Relaxed structures: CaCu4Si3

One point defect at a time was put into CaCu4Si3: Si vacancy (5-fold site); Ca vacancy; Cu vacancy. The perfect cell has 32 atoms. Its lattice was held, and the atoms relaxed.

CaCu4Si3 (P4/mmm), relaxed in r2SCAN+D3(BJ):
{"group": "P4/mmm", "cell": {"a": 3.982, "c": 7.481}, "sites": [["Ca", "1a", 0, 0, 0], ["Cu", "4i", 0, 0.5, 0.3257], ["Si", "1b", 0, 0, 0.5], ["Si", "2h", 0.5, 0.5, 0.1556]]}

A neutral Si vacancy (5-fold site) in CaCu4Si3 (P4/mmm), 32-atom cell, relaxed in r2SCAN:
{"group": "I4mm", "cell": {"a": 8.024, "c": 15.051}, "sites": [["Ca", "8c", 0.2441, 0.2441, 0.2501], ["Cu", "8d", 0, 0.2437, 0.5886], ["Cu", "8d", 0, 0.2483, 0.0838], ["Cu", "8d", 0, 0.2483, 0.9095], ["Cu", "8d", 0, 0.3003, 0.4262], ["Si", "2a", 0, 0, 0.1691], ["Si", "2a", 0, 0, 0.6731], ["Si", "2a", 0, 0, 0.8267], ["Si", "4b", 0, 0.5, 0.167], ["Si", "4b", 0, 0.5, 0.3196], ["Si", "8c", 0.2492, 0.2492, 0.4993]]}

A neutral Si vacancy (5-fold site) in CaCu4Si3 (P4/mmm), 32-atom cell, relaxed in PBEsol:
{"group": "I4mm", "cell": {"a": 7.969, "c": 14.999}, "sites": [["Ca", "8c", 0.2456, 0.2456, 0.2502], ["Cu", "8d", 0, 0.2455, 0.5884], ["Cu", "8d", 0, 0.2498, 0.085], ["Cu", "8d", 0, 0.2513, 0.9109], ["Cu", "8d", 0, 0.2737, 0.4194], ["Si", "2a", 0, 0, 0.17], ["Si", "2a", 0, 0, 0.6736], ["Si", "2a", 0, 0, 0.8284], ["Si", "4b", 0, 0.5, 0.1692], ["Si", "4b", 0, 0.5, 0.3235], ["Si", "8c", 0.2496, 0.2496, 0.4997]]}

A neutral Si vacancy (5-fold site) in CaCu4Si3 (P4/mmm), 32-atom cell, relaxed in r2SCAN+D3(BJ):
{"group": "I4mm", "cell": {"a": 7.964, "c": 14.961}, "sites": [["Ca", "8c", 0.2448, 0.2448, 0.2503], ["Cu", "8d", 0, 0.2446, 0.5883], ["Cu", "8d", 0, 0.2477, 0.0847], ["Cu", "8d", 0, 0.2501, 0.9103], ["Cu", "8d", 0, 0.2861, 0.4222], ["Si", "2a", 0, 0, 0.1714], ["Si", "2a", 0, 0, 0.6735], ["Si", "2a", 0, 0, 0.8273], ["Si", "4b", 0, 0.5, 0.168], ["Si", "4b", 0, 0.5, 0.3212], ["Si", "8c", 0.2494, 0.2494, 0.4995]]}

A neutral Ca vacancy in CaCu4Si3 (P4/mmm), 32-atom cell, relaxed in r2SCAN:
{"group": "I4/mmm", "cell": {"a": 8.024, "c": 15.051}, "sites": [["Ca", "2b", 0, 0, 0.5], ["Ca", "4c", 0, 0.5, 0], ["Cu", "16n", 0, 0.2472, 0.165], ["Cu", "16n", 0, 0.2528, 0.3397], ["Si", "4d", 0, 0.5, 0.25], ["Si", "4e", 0, 0, 0.2548], ["Si", "16m", 0.2452, 0.2452, 0.078]]}

A neutral Ca vacancy in CaCu4Si3 (P4/mmm), 32-atom cell, relaxed in PBEsol:
{"group": "I4/mmm", "cell": {"a": 7.969, "c": 14.999}, "sites": [["Ca", "2b", 0, 0, 0.5], ["Ca", "4c", 0, 0.5, 0], ["Cu", "16n", 0, 0.2471, 0.1654], ["Cu", "16n", 0, 0.2532, 0.34], ["Si", "4d", 0, 0.5, 0.25], ["Si", "4e", 0, 0, 0.2553], ["Si", "16m", 0.2448, 0.2448, 0.0782]]}

A neutral Ca vacancy in CaCu4Si3 (P4/mmm), 32-atom cell, relaxed in r2SCAN+D3(BJ):
{"group": "I4/mmm", "cell": {"a": 7.964, "c": 14.961}, "sites": [["Ca", "2b", 0, 0, 0.5], ["Ca", "4c", 0, 0.5, 0], ["Cu", "16n", 0, 0.2467, 0.1651], ["Cu", "16n", 0, 0.2532, 0.3399], ["Si", "4d", 0, 0.5, 0.25], ["Si", "4e", 0, 0, 0.2554], ["Si", "16m", 0.2448, 0.2448, 0.0779]]}

A neutral Cu vacancy in CaCu4Si3 (P4/mmm), 32-atom cell, relaxed in r2SCAN:
{"group": "Imm2", "cell": {"a": 8.024, "b": 8.024, "c": 15.051}, "sites": [["Ca", "4c", 0.2481, 0, 0.2507], ["Ca", "4c", 0.2487, 0.5, 0.2513], ["Cu", "2a", 0, 0, 0.0844], ["Cu", "2a", 0, 0, 0.414], ["Cu", "2a", 0, 0, 0.5881], ["Cu", "2a", 0, 0, 0.912], ["Cu", "2b", 0, 0.5, 0.0882], ["Cu", "2b", 0, 0.5, 0.5874], ["Cu", "2b", 0, 0.5, 0.9134], ["Cu", "8e", 0.248, 0.2535, 0.5863], ["Cu", "8e", 0.249, 0.2525, 0.9126], ["Si", "4c", 0.2475, 0.5, 0.4962], ["Si", "4c", 0.2496, 0.5, 0.0012], ["Si", "4d", 0, 0.248, 0.1722], ["Si", "4d", 0, 0.2501, 0.6725], ["Si", "4d", 0, 0.2511, 0.8279], ["Si", "4d", 0, 0.2521, 0.3298]]}

A neutral Cu vacancy in CaCu4Si3 (P4/mmm), 32-atom cell, relaxed in PBEsol:
{"group": "Imm2", "cell": {"a": 7.969, "b": 7.969, "c": 14.999}, "sites": [["Ca", "4c", 0.2474, 0.5, 0.251], ["Ca", "4c", 0.2496, 0, 0.2508], ["Cu", "2a", 0, 0, 0.0886], ["Cu", "2a", 0, 0, 0.5876], ["Cu", "2a", 0, 0, 0.9137], ["Cu", "2b", 0, 0.5, 0.0835], ["Cu", "2b", 0, 0.5, 0.4138], ["Cu", "2b", 0, 0.5, 0.5884], ["Cu", "2b", 0, 0.5, 0.912], ["Cu", "8e", 0.2479, 0.2463, 0.9126], ["Cu", "8e", 0.2488, 0.2454, 0.5863], ["Si", "4c", 0.2431, 0, 0.4944], ["Si", "4c", 0.2499, 0, 0.0019], ["Si", "4d", 0, 0.2437, 0.3313], ["Si", "4d", 0, 0.2489, 0.8277], ["Si", "4d", 0, 0.2496, 0.6722], ["Si", "4d", 0, 0.2524, 0.1727]]}

A neutral Cu vacancy in CaCu4Si3 (P4/mmm), 32-atom cell, relaxed in r2SCAN+D3(BJ):
{"group": "Imm2", "cell": {"a": 7.964, "b": 7.964, "c": 14.961}, "sites": [["Ca", "4c", 0.2479, 0.5, 0.2508], ["Ca", "4c", 0.249, 0, 0.2512], ["Cu", "2a", 0, 0, 0.0884], ["Cu", "2a", 0, 0, 0.5873], ["Cu", "2a", 0, 0, 0.9135], ["Cu", "2b", 0, 0.5, 0.084], ["Cu", "2b", 0, 0.5, 0.414], ["Cu", "2b", 0, 0.5, 0.5883], ["Cu", "2b", 0, 0.5, 0.9119], ["Cu", "8e", 0.2483, 0.246, 0.5864], ["Cu", "8e", 0.2486, 0.2472, 0.9126], ["Si", "4c", 0.2452, 0, 0.4953], ["Si", "4c", 0.2496, 0, 0.0015], ["Si", "4d", 0, 0.2461, 0.3303], ["Si", "4d", 0, 0.2488, 0.8277], ["Si", "4d", 0, 0.2496, 0.6726], ["Si", "4d", 0, 0.2521, 0.1727]]}
